Monoclinic In3B3P4As2 from first principles

This crystal was derived from In3Ga3P4As2 (Cm; itself made from InGaP2 by substitution) by replacing Ga by B.

Method
Structure relaxed by PBE in the program VASP. Relaxed separately: the machine-learned potential PET-OMAD-S.

Computing times, on virtual CPUs of a shared server
Method | k-points | One run
PBE (VASP) | 6×6×6 | 2.8 min on 6 CPUs
PET-OMAD-S | n/a | under 1 s on 1 CPU
One run is the wall time to compute the 12-atom cell from scratch, at fixed geometry with those k-points, plus any analysis of its bands, orbitals and charges, which differs between methods.

The formation energy's elemental references include orthorhombic P.

Properties
Property | PBE | PET-OMAD-S
Band gap (eV) | 0.06 | n/a
Formation energy (eV/atom) | 0.138 | 0.121
Volume per atom (Å³) | 19.47 | 18.72
Bulk modulus (GPa) | n/a | 80

The PBE gap is so narrow that the bands may be crossed or inverted.

Stability
At 0 K, PET-OMAD-S finds no imaginary vibration in a supercell of 48 atoms. In PBE it is unstable against its elements.

Structure
The crystal is monoclinic, Cm (No. 8), with a = 12.909 Å, b = 3.759 Å, c = 10.760 Å, β = 116.5°. Its sites are P 2a (0.8075, 0, 0.2939), 2a (0.5205, 0, 0.1237), 2a (0.4741, 0, 0.6310), 2a (0.1437, 0, 0.9687); B 2a (0.6674, 0, 0.3203), 2a (0.3396, 0, 0.6658), 2a (0.0120, 0, 0.0097); As 2a (0.1806, 0, 0.4479), 2a (0.8507, 0, 0.7902); In 2a (0.3403, 0, 0.1663), 2a (0.9984, 0, 0.4983), 2a (0.6653, 0, 0.8341).